Relaxed structures: TiAl

In TiAl, one Al atom in 12 (next to 7 Al and 5 Ti) was replaced by Ga, Cd or In. All runs used one cell of 24 atoms, in which the atoms and the lattice relaxed.

Ga substituting for Al (next to 7 Al and 5 Ti) in TiAl (Pmmm), 1 in 12, relaxed in PBEsol (VASP):
{"group": "Fmm2", "cell": {"a": 7.52, "b": 12.165, "c": 17.045}, "sites": [["Al", "4a", 0, 0, 0.2075], ["Al", "4a", 0, 0, 0.7089], ["Al", "4a", 0, 0, 0.875], ["Al", "8c", 0, 0.2471, 0.8748], ["Al", "8c", 0, 0.2497, 0.2084], ["Al", "16e", 0.2477, 0.1245, 0.2918], ["Ga", "4a", 0, 0, 0.3764], ["Ti", "4a", 0, 0, 0.0408], ["Ti", "4a", 0, 0, 0.5429], ["Ti", "8c", 0, 0.2489, 0.0413], ["Ti", "16e", 0.2482, 0.1251, 0.4574], ["Ti", "16e", 0.2496, 0.125, 0.6257]]}

Cd substituting for Al (next to 7 Al and 5 Ti) in TiAl (Pmmm), 1 in 12, relaxed in PBEsol (VASP):
{"group": "Fmm2", "cell": {"a": 7.595, "b": 12.153, "c": 17.129}, "sites": [["Al", "4a", 0, 0, 0.2053], ["Al", "4a", 0, 0, 0.7093], ["Al", "4a", 0, 0, 0.8754], ["Al", "8c", 0, 0.2478, 0.2078], ["Al", "8c", 0, 0.2487, 0.8748], ["Al", "16e", 0.247, 0.1259, 0.7908], ["Cd", "4a", 0, 0, 0.3735], ["Ti", "4a", 0, 0, 0.0412], ["Ti", "4a", 0, 0, 0.547], ["Ti", "8c", 0, 0.2499, 0.5405], ["Ti", "16e", 0.2458, 0.1278, 0.9593], ["Ti", "16e", 0.2474, 0.1247, 0.6255]]}

In substituting for Al (next to 7 Al and 5 Ti) in TiAl (Pmmm), 1 in 12, relaxed in PBEsol (VASP):
{"group": "Fmm2", "cell": {"a": 7.584, "b": 12.236, "c": 17.115}, "sites": [["Al", "4a", 0, 0, 0.2057], ["Al", "4a", 0, 0, 0.709], ["Al", "4a", 0, 0, 0.8754], ["Al", "8c", 0, 0.2468, 0.2074], ["Al", "8c", 0, 0.2488, 0.875], ["Al", "16e", 0.2448, 0.1276, 0.7904], ["In", "4a", 0, 0, 0.3751], ["Ti", "4a", 0, 0, 0.0414], ["Ti", "4a", 0, 0, 0.547], ["Ti", "8c", 0, 0.2499, 0.0406], ["Ti", "16e", 0.2451, 0.1283, 0.9591], ["Ti", "16e", 0.2476, 0.1247, 0.6255]]}
